Relaxed structures: TaNbP2

A uniaxial stress strained TaNbP2 along [010]. Positive strain is tensile. Indices refer to the conventional cell of the ordered crystal (Pmm2). On the tetragonal axes of the simpler crystal in which Ta and Nb aren't told apart, [010] is of the type <100>. The atoms and the rest of the lattice relaxed, so that the only stress is the imposed one.

TaNbP2 (Pmm2), -2% uniaxial strain along [010], relaxed in PBEsol (VASP):
{"group": "Pmm2", "cell": {"a": 3.249, "b": 3.339, "c": 11.351}, "sites": [["Nb", "1b", 0, 0.5, 0.7503], ["Nb", "1d", 0.5, 0.5, 0.9997], ["P", "1a", 0, 0, 0.0823], ["P", "1b", 0, 0.5, 0.3332], ["P", "1c", 0.5, 0, 0.8335], ["P", "1d", 0.5, 0.5, 0.5825], ["Ta", "1a", 0, 0, 0.4989], ["Ta", "1c", 0.5, 0, 0.2501]]}

TaNbP2 (Pmm2), -1% uniaxial strain along [010], relaxed in PBEsol (VASP):
{"group": "Pmm2", "cell": {"a": 3.283, "b": 3.327, "c": 11.313}, "sites": [["Nb", "1b", 0, 0.5, 0.7503], ["Nb", "1d", 0.5, 0.5, 0.0001], ["P", "1a", 0, 0, 0.0824], ["P", "1b", 0, 0.5, 0.3328], ["P", "1c", 0.5, 0, 0.8331], ["P", "1d", 0.5, 0.5, 0.5826], ["Ta", "1a", 0, 0, 0.4993], ["Ta", "1c", 0.5, 0, 0.25]]}

TaNbP2 (Pmm2), +1% uniaxial strain along [010], relaxed in PBEsol (VASP):
{"group": "Pmm2", "cell": {"a": 3.304, "b": 3.349, "c": 11.246}, "sites": [["Nb", "1c", 0.5, 0, 0.2499], ["Nb", "1d", 0.5, 0.5, 0.9991], ["P", "1a", 0, 0, 0.9174], ["P", "1b", 0, 0.5, 0.1677], ["P", "1c", 0.5, 0, 0.668], ["P", "1d", 0.5, 0.5, 0.4173], ["Ta", "1a", 0, 0, 0.5], ["Ta", "1b", 0, 0.5, 0.7501]]}

TaNbP2 (Pmm2), +2% uniaxial strain along [010], relaxed in PBEsol (VASP):
{"group": "Pmm2", "cell": {"a": 3.292, "b": 3.382, "c": 11.216}, "sites": [["Nb", "1c", 0.5, 0, 0.25], ["Nb", "1d", 0.5, 0.5, 0.9988], ["P", "1a", 0, 0, 0.9172], ["P", "1b", 0, 0.5, 0.1681], ["P", "1c", 0.5, 0, 0.6683], ["P", "1d", 0.5, 0.5, 0.4173], ["Ta", "1a", 0, 0, 0.4997], ["Ta", "1b", 0, 0.5, 0.7501]]}

TaNbP2 (Pmm2), +2% uniaxial strain along [010], other dimensions held, relaxed in PBEsol (VASP):
{"group": "Pmm2", "cell": {"a": 3.315, "b": 3.382, "c": 11.278}, "sites": [["Nb", "1c", 0.5, 0, 0.2499], ["Nb", "1d", 0.5, 0.5, 0.9989], ["P", "1a", 0, 0, 0.9172], ["P", "1b", 0, 0.5, 0.1679], ["P", "1c", 0.5, 0, 0.6681], ["P", "1d", 0.5, 0.5, 0.4174], ["Ta", "1a", 0, 0, 0.4999], ["Ta", "1b", 0, 0.5, 0.7501]]}
